Triclinic BeAg2GeTe3S from first principles

This crystal was built from BeAg2SnS4 (I-4) by replacing 75% of the S by Te in an ordered pattern, then replacing Sn by Ge.

We optimised the atoms and lattice with plane-wave HSE06 in VASP. For comparison we relaxed it with r2SCAN (VASP) and the machine-learned potential MACE-MPA-0.

Computing times, on virtual CPUs of a shared Intel Xeon server
Method | k-points | One run
HSE06 (VASP) | 2×2×2 | 4.8 min on 2 CPUs
r2SCAN (VASP) | 5×5×6 | 4.5 min on 4 CPUs
rSCAN (VASP) | 5×5×6 | 3.4 min on 8 CPUs
rMGGAC (VASP) | 5×5×6 | 4.3 min on 6 CPUs
r2SCANh (VASP) | 3×3×4 | 5.3 min on 16 CPUs
MACE-MPA-0 | n/a | under 1 s on 1 CPU
One run is the wall time to compute the 8-atom cell from scratch, at fixed geometry with those k-points, plus any analysis of its bands, orbitals and charges, which differs between methods. Semilocal runs correct the energies, forces and stresses of HSE06 (VASP) for a coarse k-mesh, and a single run's time leaves them out.

Spin-orbit coupling is left out of the properties listed below, though the crystal holds Te. The formation energy's elemental references include the S8 molecule. Optical values are for the mean permittivity over polarisations, from direct transitions, broadened by 0.1 eV or more, and lack excitons, local fields and phonons. They have a k-mesh of their own (8×8×10), which can leave them a few per cent off. For HSE06 they come from its own bands, often on a coarser mesh. The onset of absorption is not the band gap. In tests on known crystals, it was typically 23% too low in PBEsol and 8% too low in r2SCAN, but 9% too high with the hybrid HSE06. In tests on transparent crystals, the index at 589 nm was typically 11% too high in PBEsol and 6% too high in r2SCAN, and 3 or 4% off with the hybrid HSE06. The HSE06 k-mesh is coarse, which can put its gap about 0.1 eV off.

Property | HSE06 | r2SCAN | MACE-MPA-0
Band gap (eV) | 1.42 | 0.79 | n/a
Formation energy (eV/atom) | −0.301 | −0.260 | −0.220
Volume per atom (Å³) | 26.22 | 26.24 | 26.81
Onset of strong absorption (10 per μm), in eV | 2.12 | 1.50 | n/a
Reflectance at 589 nm (%) | 34.1 | 27.8 | n/a
Refractive index at 589 nm | 3.75 | 2.69 | n/a

In HSE06 the gap is indirect. LDA in the program GPAW disagrees on the band gap, giving 0.33 eV. PBEsol in the program VASP disagrees on the band gap, giving 0.40 eV.

At 0 K, MACE-MPA-0 finds no imaginary vibration in a supercell of 64 atoms.

The crystal is triclinic (P1). Its primitive cell in fractional coordinates:
a, b, c = 7.148, 6.967, 6.976 Å; α, β, γ = 126.98°, 129.2°, 75.88°
Be 0.5164 0.5113 0.0504
Te 0.4024 0.86 0.0245
Te 0.141 0.1884 0.5555
Te 0.8366 0.3832 0.9851
S 0.6209 0.5801 0.444
Ag 0.9729 0.9639 0.9542
Ag 0.2725 0.7446 0.4905
Ge 0.7372 0.2686 0.4957